Relaxed structures: Na3TlI4

In Na3TlI4, a fraction x of the Na atoms was replaced by Li. Every composition used one cell of 8 atoms with 3 of these sites, and the atoms and the lattice relaxed.

Na3TlI4 (Cmmm), relaxed in LDA (our DFT code):
{"group": "Cmmm", "cell": {"a": 9.119, "b": 12.834, "c": 4.509}, "sites": [["I", "4h", 0.2325, 0, 0.5], ["I", "4i", 0, 0.2415, 0], ["Na", "2a", 0, 0, 0], ["Na", "4f", 0.25, 0.25, 0.5], ["Tl", "2b", 0, 0.5, 0]]}

Na3TlI4 (Cmmm), relaxed in r2SCAN+D3(BJ) (our DFT code):
{"group": "Cmmm", "cell": {"a": 9.361, "b": 13.153, "c": 4.611}, "sites": [["I", "4h", 0.2312, 0, 0.5], ["I", "4i", 0, 0.2411, 0], ["Na", "2a", 0, 0, 0], ["Na", "4f", 0.25, 0.25, 0.5], ["Tl", "2b", 0, 0.5, 0]]}

Na2LiTlI4 (Cmmm), relaxed in PBEsol (VASP):
{"group": "Cmmm", "cell": {"a": 9.191, "b": 12.83, "c": 4.475}, "sites": [["I", "4h", 0.2207, 0, 0.5], ["I", "4i", 0, 0.2348, 0], ["Li", "2a", 0, 0, 0], ["Na", "4f", 0.25, 0.25, 0.5], ["Tl", "2b", 0, 0.5, 0]]}

Na2LiTlI4 (Cmmm), relaxed in LDA (our DFT code):
{"group": "Cmmm", "cell": {"a": 9.02, "b": 12.574, "c": 4.379}, "sites": [["I", "4h", 0.2203, 0, 0.5], ["I", "4i", 0, 0.2346, 0], ["Li", "2a", 0, 0, 0], ["Na", "4f", 0.25, 0.25, 0.5], ["Tl", "2b", 0, 0.5, 0]]}

Na2LiTlI4 (Cmmm), relaxed in r2SCAN+D3(BJ) (our DFT code):
{"group": "Cmmm", "cell": {"a": 9.26, "b": 12.908, "c": 4.486}, "sites": [["I", "4h", 0.2205, 0, 0.5], ["I", "4i", 0, 0.2352, 0], ["Li", "2a", 0, 0, 0], ["Na", "4f", 0.25, 0.25, 0.5], ["Tl", "2b", 0, 0.5, 0]]}

NaLi2TlI4 (Cmmm), unstable to distortion according to a learned potential, relaxed in PBEsol (VASP):
{"group": "Cmmm", "cell": {"a": 9.078, "b": 12.775, "c": 4.487}, "sites": [["I", "4h", 0.2326, 0, 0.5], ["I", "4i", 0, 0.2419, 0], ["Li", "4f", 0.25, 0.25, 0.5], ["Na", "2a", 0, 0, 0], ["Tl", "2b", 0, 0.5, 0]]}

NaLi2TlI4 (Cmmm), unstable to distortion according to a learned potential, relaxed in LDA (our DFT code):
{"group": "Cmmm", "cell": {"a": 8.92, "b": 12.541, "c": 4.4}, "sites": [["I", "4h", 0.2316, 0, 0.5], ["I", "4i", 0, 0.2413, 0], ["Li", "4f", 0.25, 0.25, 0.5], ["Na", "2a", 0, 0, 0], ["Tl", "2b", 0, 0.5, 0]]}

Li3TlI4 (Cmmm), unstable to distortion according to a learned potential, relaxed in PBEsol (VASP):
{"group": "Cmmm", "cell": {"a": 8.933, "b": 12.449, "c": 4.322}, "sites": [["I", "4h", 0.2194, 0, 0.5], ["I", "4i", 0, 0.2351, 0], ["Li", "2a", 0, 0, 0], ["Li", "4f", 0.25, 0.25, 0.5], ["Tl", "2b", 0, 0.5, 0]]}

Li3TlI4 (Cmmm), unstable to distortion according to a learned potential, relaxed in LDA (our DFT code):
{"group": "Cmmm", "cell": {"a": 8.793, "b": 12.242, "c": 4.246}, "sites": [["I", "4h", 0.219, 0, 0.5], ["I", "4i", 0, 0.2348, 0], ["Li", "2a", 0, 0, 0], ["Li", "4f", 0.25, 0.25, 0.5], ["Tl", "2b", 0, 0.5, 0]]}

Li3TlI4 (Cmmm), unstable to distortion according to a learned potential, relaxed in r2SCAN+D3(BJ) (our DFT code):
{"group": "Cmmm", "cell": {"a": 9.034, "b": 12.593, "c": 4.359}, "sites": [["I", "4h", 0.2194, 0, 0.5], ["I", "4i", 0, 0.2355, 0], ["Li", "2a", 0, 0, 0], ["Li", "4f", 0.25, 0.25, 0.5], ["Tl", "2b", 0, 0.5, 0]]}
